Crystal record: LaAuN (P4/nmm)

The starting structure is a calculated one from the Alexandria database (agm005678326).

r2SCAN: meta-GGA DFT (VASP), gave the structure
HSE06: hybrid DFT (VASP), at the r2SCAN geometry
PBEsol: plane-wave DFT (Quantum ESPRESSO), relaxed for itself
PET-OMat-S: machine-learned potential, relaxed for itself

Computing times, on virtual CPUs of a shared Intel Xeon server
Method | k-points | One run
r2SCAN (VASP) | 11×11×5 | not given
r2SCAN (GPAW) | 11×11×5 | 42 min on 8 CPUs
PBEsol (Quantum ESPRESSO) | 11×11×5 | not given
TM (VASP) | 11×11×5 | not given
HSE06 (VASP) | 10×10×6 | not given
PET-OMat-S | n/a | under 1 s on 1 CPU
One run is the wall time to compute the 6-atom cell from scratch, at fixed geometry with those k-points, plus any analysis of its bands, orbitals and charges, which differs between methods. HSE06 (VASP) takes its exact exchange from every second k-point along each axis.

HSE06 tends to make a metal's bands too wide and its moments too large, so a GGA is often nearer to measurement. The density of states is a broadened average over interpolated bands, and can be 20% or more from the value at the Fermi level itself.

Property | Method and value
Formation energy (eV/atom) | r2SCAN gives −1.063, PBEsol gives −0.944, PET-OMat-S gives −0.927
Volume per atom (Å³) | r2SCAN gives 18.34, PBEsol gives 17.73, PET-OMat-S gives 18.61
Bulk modulus (GPa) | PET-OMat-S gives 104
Density of states at E_F (states/eV per atom) | r2SCAN gives 0.27, HSE06 gives 0.21, PBEsol gives 0.33

It has no band gap in r2SCAN. It has none in HSE06 either.

At 0 K, PET-OMat-S finds no imaginary vibration in a supercell of 24 atoms.

The crystal is tetragonal (P4/nmm). Its primitive cell in JSON:
{"lattice_angstrom": [[3.6718, 0.0, 0.0], [0.0, 3.6718, 0.0], [0.0, 0.0, 8.1634]], "species": ["N", "N", "La", "La", "Au", "Au"], "fractional": [[0.5, 0.0, 0.8677], [0.0, 0.5, 0.1323], [0.5, 0.0, 0.1636], [0.0, 0.5, 0.8364], [0.5, 0.0, 0.5788], [0.0, 0.5, 0.4212]]}